Relaxed structures: Sc3InN4

The Sc and In atoms of Sc3InN4 were arranged in different patterns on the sites that they share. All patterns used one cell of 16 atoms with 8 of these sites, and the atoms and the lattice relaxed.

Sc3InN4 (C2/m), C2/m order with 42% unlike pairs, relaxed in PBEsol:
{"group": "C2/m", "cell": {"a": 10.551, "b": 3.202, "c": 5.525, "beta": 99.73}, "sites": [["In", "2c", 0, 0, 0.5], ["N", "4i", 0.1268, 0, 0.8862], ["N", "4i", 0.1312, 0.5, 0.3692], ["Sc", "2b", 0, 0.5, 0], ["Sc", "4i", 0.2497, 0, 0.249]]}

Sc3InN4 (C2/m), C2/m order with 46% unlike pairs, relaxed in PBEsol:
{"group": "C2/m", "cell": {"a": 11.08, "b": 6.37, "c": 5.539, "beta": 109.52}, "sites": [["In", "4i", 0.1258, 0, 0.2464], ["N", "2c", 0, 0, 0.5], ["N", "2d", 0, 0.5, 0.5], ["N", "4f", 0.25, 0.25, 0.5], ["N", "4g", 0, 0.261, 0], ["N", "4i", 0.2467, 0.5, 0.0114], ["Sc", "4i", 0.1249, 0.5, 0.2499], ["Sc", "8j", 0.1249, 0.2496, 0.7485]]}

Sc3InN4 (C2/c), relaxed in PBEsol:
{"group": "C2/c", "cell": {"a": 11.026, "b": 6.39, "c": 5.536, "beta": 109.36}, "sites": [["In", "4e", 0, 0.3703, 0.75], ["N", "8f", 0.1284, 0.1158, 0.009], ["N", "8f", 0.1295, 0.3695, 0.4975], ["Sc", "4e", 0, 0.1256, 0.25], ["Sc", "8f", 0.2499, 0.3756, 0.2508]]}
